Relaxed structures: CsAgO

In CsAgO, one Ag atom in 12 was replaced by Ni or Pb. All runs used one cell of 36 atoms, in which the atoms and the lattice relaxed.

Ni substituting for Ag in CsAgO (I4/mmm), 1 in 12, spin-polarized, relaxed in HSE06:
{"group": "Fmm2", "cell": {"a": 14.507, "b": 18.646, "c": 14.68}, "sites": [["Ag", "4a", 0, 0, 0.6476], ["Ag", "8c", 0, 0.1646, 0.8588], ["Ag", "8c", 0, 0.1673, 0.14], ["Ag", "8d", 0.1321, 0, 0.5014], ["Ag", "16e", 0.1426, 0.1664, 0.9995], ["Cs", "8d", 0.1514, 0, 0.1533], ["Cs", "8d", 0.1611, 0, 0.846], ["Cs", "16e", 0.1519, 0.1672, 0.3442], ["Cs", "16e", 0.1538, 0.1661, 0.6541], ["Ni", "4a", 0, 0, 0.3608], ["O", "8d", 0.1232, 0, 0.3602], ["O", "8d", 0.1416, 0, 0.6422], ["O", "16e", 0.1415, 0.1671, 0.1394], ["O", "16e", 0.1416, 0.1652, 0.8596]]}

Ni substituting for Ag in CsAgO (I4/mmm), 1 in 12, spin-polarized, relaxed in PBEsol:
{"group": "Fmm2", "cell": {"a": 14.2, "b": 18.381, "c": 14.341}, "sites": [["Ag", "4a", 0, 0, 0.6498], ["Ag", "8c", 0, 0.1648, 0.8574], ["Ag", "8c", 0, 0.1671, 0.1407], ["Ag", "8d", 0.1322, 0, 0.5021], ["Ag", "16e", 0.1432, 0.1665, 0.9992], ["Cs", "8d", 0.1497, 0, 0.151], ["Cs", "8d", 0.1598, 0, 0.848], ["Cs", "16e", 0.1498, 0.167, 0.3463], ["Cs", "16e", 0.1523, 0.1663, 0.6521], ["Ni", "4a", 0, 0, 0.3601], ["O", "8d", 0.1236, 0, 0.3589], ["O", "8d", 0.1434, 0, 0.6448], ["O", "16e", 0.1432, 0.1669, 0.1411], ["O", "16e", 0.1433, 0.1657, 0.8573]]}

Ni substituting for Ag in CsAgO (I4/mmm), 1 in 12, spin-polarized, relaxed in r2SCAN:
{"group": "Fmm2", "cell": {"a": 14.38, "b": 18.563, "c": 14.521}, "sites": [["Ag", "4a", 0, 0, 0.6496], ["Ag", "8c", 0, 0.1646, 0.8578], ["Ag", "8c", 0, 0.1672, 0.1402], ["Ag", "8d", 0.1315, 0, 0.5022], ["Ag", "16e", 0.1428, 0.1665, 0.9992], ["Cs", "8d", 0.1503, 0, 0.1513], ["Cs", "8d", 0.1607, 0, 0.8478], ["Cs", "16e", 0.1503, 0.1672, 0.3459], ["Cs", "16e", 0.1524, 0.1663, 0.6523], ["Ni", "4a", 0, 0, 0.3607], ["O", "8d", 0.1229, 0, 0.3594], ["O", "8d", 0.1428, 0, 0.6445], ["O", "16e", 0.1426, 0.1669, 0.1405], ["O", "16e", 0.1427, 0.1656, 0.8579]]}

Pb substituting for Ag in CsAgO (I4/mmm), 1 in 12, spin-polarized, relaxed in HSE06:
{"group": "Fmm2", "cell": {"a": 14.722, "b": 18.499, "c": 15.0}, "sites": [["Ag", "4a", 0, 0, 0.657], ["Ag", "8c", 0, 0.1632, 0.1402], ["Ag", "8c", 0, 0.1654, 0.8613], ["Ag", "8d", 0.1282, 0, 0.5128], ["Ag", "16e", 0.1408, 0.1676, 0.9998], ["Cs", "8d", 0.1653, 0, 0.8459], ["Cs", "8d", 0.1654, 0, 0.1297], ["Cs", "16e", 0.154, 0.169, 0.6577], ["Cs", "16e", 0.1555, 0.1678, 0.3437], ["O", "8d", 0.1275, 0, 0.3782], ["O", "8d", 0.1386, 0, 0.6498], ["O", "16e", 0.1397, 0.1665, 0.8625], ["O", "16e", 0.141, 0.1661, 0.1369], ["Pb", "4a", 0, 0, 0.3044]]}

Pb substituting for Ag in CsAgO (I4/mmm), 1 in 12, spin-polarized, relaxed in PBEsol:
{"group": "Fmm2", "cell": {"a": 14.505, "b": 18.256, "c": 14.532}, "sites": [["Ag", "4a", 0, 0, 0.6559], ["Ag", "8c", 0, 0.1599, 0.1453], ["Ag", "8c", 0, 0.1654, 0.8609], ["Ag", "8d", 0.128, 0, 0.5091], ["Ag", "16e", 0.1401, 0.1672, 0.0016], ["Cs", "8d", 0.1632, 0, 0.8472], ["Cs", "8d", 0.167, 0, 0.1261], ["Cs", "16e", 0.1519, 0.1692, 0.6562], ["Cs", "16e", 0.1554, 0.1674, 0.3465], ["O", "8d", 0.1312, 0, 0.3715], ["O", "8d", 0.1391, 0, 0.6493], ["O", "16e", 0.1404, 0.1664, 0.8613], ["O", "16e", 0.142, 0.165, 0.1417], ["Pb", "4a", 0, 0, 0.2958]]}

Pb substituting for Ag in CsAgO (I4/mmm), 1 in 12, spin-polarized, relaxed in r2SCAN:
{"group": "Fmm2", "cell": {"a": 14.652, "b": 18.449, "c": 14.766}, "sites": [["Ag", "4a", 0, 0, 0.6574], ["Ag", "8c", 0, 0.1622, 0.1421], ["Ag", "8c", 0, 0.1652, 0.8609], ["Ag", "8d", 0.1274, 0, 0.5114], ["Ag", "16e", 0.1404, 0.1675, 0.0006], ["Cs", "8d", 0.1641, 0, 0.8479], ["Cs", "8d", 0.1663, 0, 0.1274], ["Cs", "16e", 0.1523, 0.1689, 0.6564], ["Cs", "16e", 0.1552, 0.1676, 0.3454], ["O", "8d", 0.1293, 0, 0.3749], ["O", "8d", 0.139, 0, 0.6504], ["O", "16e", 0.1402, 0.1664, 0.8613], ["O", "16e", 0.1417, 0.1657, 0.1396], ["Pb", "4a", 0, 0, 0.2999]]}
